Relaxed structures: CoSb2

A uniaxial stress strained CoSb2 along [010]. Positive strain is tensile. The atoms and the rest of the lattice relaxed, so that the only stress is the imposed one.

CoSb2 (Pnnm), unstable to distortion according to a learned potential, relaxed in PBEsol (VASP):
{"group": "Pnnm", "cell": {"a": 5.546, "b": 6.329, "c": 3.346}, "sites": [["Co", "2a", 0, 0, 0], ["Sb", "4g", 0.2016, 0.356, 0]]}

CoSb2 (Pnnm), -1% uniaxial strain along [010], relaxed in PBEsol (VASP):
{"group": "Pnnm", "cell": {"a": 5.559, "b": 6.265, "c": 3.352}, "sites": [["Co", "2a", 0, 0, 0], ["Sb", "4g", 0.2023, 0.3565, 0]]}

CoSb2 (Pnnm), +1% uniaxial strain along [010], relaxed in PBEsol (VASP):
{"group": "Pnnm", "cell": {"a": 5.532, "b": 6.392, "c": 3.343}, "sites": [["Co", "2a", 0, 0, 0], ["Sb", "4g", 0.2011, 0.3556, 0]]}

CoSb2 (Pnnm), +2% uniaxial strain along [010], relaxed in PBEsol (VASP):
{"group": "Pnnm", "cell": {"a": 5.517, "b": 6.455, "c": 3.34}, "sites": [["Co", "2a", 0, 0, 0], ["Sb", "4g", 0.2006, 0.3552, 0]]}

CoSb2 (Pnnm), +2% uniaxial strain along [010], other dimensions held, relaxed in PBEsol (VASP):
{"group": "Pnnm", "cell": {"a": 5.546, "b": 6.455, "c": 3.346}, "sites": [["Co", "2a", 0, 0, 0], ["Sb", "4g", 0.2007, 0.3556, 0]]}
